Relaxed structures: HfZrCTe

In HfZrCTe, one Hf atom in 8 was replaced by Ti, Ta or W. All runs used one cell of 32 atoms, in which the atoms and the lattice relaxed.

HfZrCTe (P-3m1), relaxed in HSE06:
{"group": "P-3m1", "cell": {"a": 3.52, "c": 13.166}, "sites": [["C", "1a", 0, 0, 0], ["C", "1b", 0, 0, 0.5], ["Hf", "2d", "1/3", "2/3", 0.0878], ["Te", "2d", "1/3", "2/3", 0.7522], ["Zr", "2d", "1/3", "2/3", 0.4108]]}

Ti substituting for Hf in HfZrCTe (P-3m1), 1 in 8, relaxed in r2SCAN:
{"group": "P3m1", "cell": {"a": 7.064, "c": 13.148}, "sites": [["C", "1b", "1/3", "2/3", 0.001], ["C", "1b", "1/3", "2/3", 0.4997], ["C", "3d", 0.3311, 0.1655, 0.0015], ["C", "3d", 0.334, 0.167, 0.4994], ["Hf", "1c", "2/3", "1/3", 0.9136], ["Hf", "3d", 0.1648, 0.3297, 0.9147], ["Hf", "3d", 0.5004, 0.0009, 0.0879], ["Te", "1a", 0, 0, 0.7533], ["Te", "1c", "2/3", "1/3", 0.2466], ["Te", "3d", 0.0002, 0.5001, 0.7539], ["Te", "3d", 0.1643, 0.3286, 0.2447], ["Ti", "1a", 0, 0, 0.0833], ["Zr", "1a", 0, 0, 0.4103], ["Zr", "1c", "2/3", "1/3", 0.5892], ["Zr", "3d", 0.0009, 0.5005, 0.4095], ["Zr", "3d", 0.1667, 0.3335, 0.5893]]}

Ti substituting for Hf in HfZrCTe (P-3m1), 1 in 8, relaxed in PBEsol:
{"group": "P3m1", "cell": {"a": 6.971, "c": 13.08}, "sites": [["C", "1b", "1/3", "2/3", 0.0008], ["C", "1b", "1/3", "2/3", 0.4996], ["C", "3d", 0.3301, 0.1651, 0.0019], ["C", "3d", 0.3339, 0.167, 0.4994], ["Hf", "1c", "2/3", "1/3", 0.9133], ["Hf", "3d", 0.1651, 0.3302, 0.914], ["Hf", "3d", 0.5003, 0.0005, 0.0885], ["Te", "1a", 0, 0, 0.7528], ["Te", "1c", "2/3", "1/3", 0.2469], ["Te", "3d", 0.0001, 0.5001, 0.7535], ["Te", "3d", 0.1641, 0.3283, 0.245], ["Ti", "1a", 0, 0, 0.084], ["Zr", "1a", 0, 0, 0.4099], ["Zr", "1c", "2/3", "1/3", 0.5897], ["Zr", "3d", 0.0008, 0.5004, 0.4089], ["Zr", "3d", 0.1668, 0.3336, 0.5898]]}

Ti substituting for Hf in HfZrCTe (P-3m1), 1 in 8, relaxed in HSE06:
{"group": "P3m1", "cell": {"a": 7.022, "c": 13.124}, "sites": [["C", "1b", "1/3", "2/3", 0.001], ["C", "1b", "1/3", "2/3", 0.4996], ["C", "3d", 0.3297, 0.1649, 0.002], ["C", "3d", 0.334, 0.167, 0.4994], ["Hf", "1c", "2/3", "1/3", 0.9134], ["Hf", "3d", 0.165, 0.3299, 0.914], ["Hf", "3d", 0.5003, 0.0006, 0.0887], ["Te", "1a", 0, 0, 0.7523], ["Te", "1c", "2/3", "1/3", 0.2475], ["Te", "3d", 0.0001, 0.5, 0.753], ["Te", "3d", 0.1641, 0.3281, 0.2454], ["Ti", "1a", 0, 0, 0.0833], ["Zr", "1a", 0, 0, 0.4105], ["Zr", "1c", "2/3", "1/3", 0.589], ["Zr", "3d", 0.0009, 0.5004, 0.4094], ["Zr", "3d", 0.1668, 0.3335, 0.5892]]}

Ta substituting for Hf in HfZrCTe (P-3m1), 1 in 8, relaxed in r2SCAN:
{"group": "P3m1", "cell": {"a": 7.07, "c": 13.15}, "sites": [["C", "1b", "1/3", "2/3", 0.0003], ["C", "1b", "1/3", "2/3", 0.4999], ["C", "3d", 0.3323, 0.1661, 0.0017], ["C", "3d", 0.3346, 0.1673, 0.4997], ["Hf", "1c", "2/3", "1/3", 0.9152], ["Hf", "3d", 0.0008, 0.5004, 0.0877], ["Hf", "3d", 0.1654, 0.3309, 0.9144], ["Ta", "1a", 0, 0, 0.0808], ["Te", "1a", 0, 0, 0.7532], ["Te", "1c", "2/3", "1/3", 0.2459], ["Te", "3d", 0.1645, 0.329, 0.2446], ["Te", "3d", 0.5001, 0.0002, 0.7541], ["Zr", "1a", 0, 0, 0.4112], ["Zr", "1c", "2/3", "1/3", 0.5894], ["Zr", "3d", 0, 0.5, 0.41], ["Zr", "3d", 0.1667, 0.3335, 0.5892]]}

Ta substituting for Hf in HfZrCTe (P-3m1), 1 in 8, relaxed in PBEsol:
{"group": "P3m1", "cell": {"a": 6.976, "c": 13.087}, "sites": [["C", "1b", "1/3", "2/3", 0.4999], ["C", "1b", "1/3", "2/3", 0], ["C", "3d", 0.3309, 0.1655, 0.0019], ["C", "3d", 0.3343, 0.1671, 0.4997], ["Hf", "1c", "2/3", "1/3", 0.9148], ["Hf", "3d", 0.001, 0.5005, 0.0882], ["Hf", "3d", 0.1659, 0.3318, 0.9136], ["Ta", "1a", 0, 0, 0.0821], ["Te", "1a", 0, 0, 0.7528], ["Te", "1c", "2/3", "1/3", 0.2464], ["Te", "3d", 0.1647, 0.3293, 0.2452], ["Te", "3d", 0.5002, 0.0004, 0.7535], ["Zr", "1a", 0, 0, 0.4108], ["Zr", "1c", "2/3", "1/3", 0.5897], ["Zr", "3d", 0.1667, 0.3335, 0.5897], ["Zr", "3d", 0.5, 0.0001, 0.4095]]}

Ta substituting for Hf in HfZrCTe (P-3m1), 1 in 8, relaxed in HSE06:
{"group": "P3m1", "cell": {"a": 7.028, "c": 13.126}, "sites": [["C", "1b", "1/3", "2/3", 0.0002], ["C", "1b", "1/3", "2/3", 0.4999], ["C", "3d", 0.3319, 0.1659, 0.0018], ["C", "3d", 0.3345, 0.1673, 0.4996], ["Hf", "1c", "2/3", "1/3", 0.9146], ["Hf", "3d", 0.0007, 0.5004, 0.0884], ["Hf", "3d", 0.1654, 0.3308, 0.9137], ["Ta", "1a", 0, 0, 0.0819], ["Te", "1a", 0, 0, 0.7522], ["Te", "1c", "2/3", "1/3", 0.2468], ["Te", "3d", 0.1644, 0.3289, 0.2455], ["Te", "3d", 0.5001, 0.0002, 0.7531], ["Zr", "1a", 0, 0, 0.4113], ["Zr", "1c", "2/3", "1/3", 0.5893], ["Zr", "3d", 0, 0.5, 0.41], ["Zr", "3d", 0.1668, 0.3335, 0.5891]]}

W substituting for Hf in HfZrCTe (P-3m1), 1 in 8, relaxed in r2SCAN:
{"group": "P3m1", "cell": {"a": 7.072, "c": 13.118}, "sites": [["C", "1b", "1/3", "2/3", 0.001], ["C", "1b", "1/3", "2/3", 0.5002], ["C", "3d", 0.3359, 0.168, 0.0021], ["C", "3d", 0.336, 0.168, 0.4995], ["Hf", "1c", "2/3", "1/3", 0.9158], ["Hf", "3d", 0.0011, 0.5005, 0.0884], ["Hf", "3d", 0.1639, 0.3279, 0.9161], ["Te", "1a", 0, 0, 0.7525], ["Te", "1c", "2/3", "1/3", 0.2454], ["Te", "3d", 0.0003, 0.5002, 0.7546], ["Te", "3d", 0.1629, 0.3259, 0.2442], ["W", "1a", 0, 0, 0.0725], ["Zr", "1a", 0, 0, 0.4108], ["Zr", "1c", "2/3", "1/3", 0.5899], ["Zr", "3d", 0.0006, 0.5003, 0.4097], ["Zr", "3d", 0.1665, 0.333, 0.5893]]}

W substituting for Hf in HfZrCTe (P-3m1), 1 in 8, relaxed in PBEsol:
{"group": "P3m1", "cell": {"a": 6.973, "c": 13.067}, "sites": [["C", "1b", "1/3", "2/3", 0.0003], ["C", "1b", "1/3", "2/3", 0.5003], ["C", "3d", 0.3323, 0.1661, 0.0026], ["C", "3d", 0.3355, 0.1678, 0.4995], ["Hf", "1c", "2/3", "1/3", 0.9159], ["Hf", "3d", 0.0015, 0.5007, 0.0886], ["Hf", "3d", 0.165, 0.3299, 0.9149], ["Te", "1a", 0, 0, 0.7525], ["Te", "1c", "2/3", "1/3", 0.2454], ["Te", "3d", 0.1631, 0.3261, 0.2444], ["Te", "3d", 0.5001, 0.0002, 0.7542], ["W", "1a", 0, 0, 0.0752], ["Zr", "1a", 0, 0, 0.4108], ["Zr", "1c", "2/3", "1/3", 0.5901], ["Zr", "3d", 0.0002, 0.5001, 0.4093], ["Zr", "3d", 0.1665, 0.333, 0.5897]]}

W substituting for Hf in HfZrCTe (P-3m1), 1 in 8, relaxed in HSE06:
{"group": "P3m1", "cell": {"a": 7.032, "c": 13.084}, "sites": [["C", "1b", "1/3", "2/3", 0.0012], ["C", "1b", "1/3", "2/3", 0.5003], ["C", "3d", 0.3359, 0.168, 0.0022], ["C", "3d", 0.3361, 0.168, 0.4993], ["Hf", "1c", "2/3", "1/3", 0.9153], ["Hf", "3d", 0.0007, 0.5004, 0.0891], ["Hf", "3d", 0.1637, 0.3274, 0.9158], ["Te", "1a", 0, 0, 0.7515], ["Te", "1c", "2/3", "1/3", 0.2463], ["Te", "3d", 0.0005, 0.5002, 0.7538], ["Te", "3d", 0.1626, 0.3253, 0.2447], ["W", "1a", 0, 0, 0.074], ["Zr", "1a", 0, 0, 0.4109], ["Zr", "1c", "2/3", "1/3", 0.5897], ["Zr", "3d", 0.0006, 0.5003, 0.4096], ["Zr", "3d", 0.1665, 0.333, 0.5892]]}
